Computed properties of Al2B4N3As3 (P3m1)

This crystal was modelled from Al2B4N3P3 (P3m1; itself made from BN by substitution) by replacing P by As.

rev-vdW-DF2: plane-wave DFT (Quantum ESPRESSO), gave the structure

Computing times, on virtual CPUs of a shared server
Method | k-points | One run
rev-vdW-DF2 (Quantum ESPRESSO) | 12×12×2 | 2.2 min on 4 CPUs
r2SCAN (VASP) | 12×12×2 | not given
One run is the wall time to compute the 12-atom cell from scratch, at fixed geometry with those k-points, plus any analysis of its bands, orbitals and charges, which differs between methods.

An atom moved by 1.1 Å as the cell relaxed, so its bonds may not be those that it was built with. A machine-learned potential finds that this structure, once disturbed, distorts and gains at least 406 meV per atom. The density of states is a broadened average over interpolated bands, and can be 20% or more from the value at the Fermi level itself.

Trigonal, P3m1 (No. 156), with a = 2.944 Å, c = 17.886 Å
B 1b (1/3, 2/3, 0.1432), 1a (0, 0, 0.3780), 1b (1/3, 2/3, 0.5406), 1a (0, 0, 0.6577)
N 1b (1/3, 2/3, 0.0500), 1c (2/3, 1/3, 0.1625), 1b (1/3, 2/3, 0.6262)
Al 1a (0, 0, 0.0156), 1b (1/3, 2/3, 0.7573)
As 1b (1/3, 2/3, 0.3109), 1c (2/3, 1/3, 0.4777), 1c (2/3, 1/3, 0.8802)

Property | rev-vdW-DF2
Formation energy (eV/atom) | 0.164
Volume per atom (Å³) | 11.19
Density of states within 0.4 eV of E_F (states/eV per atom) | 0.29

It has no band gap in rev-vdW-DF2.

In rev-vdW-DF2 it is unstable against its elements.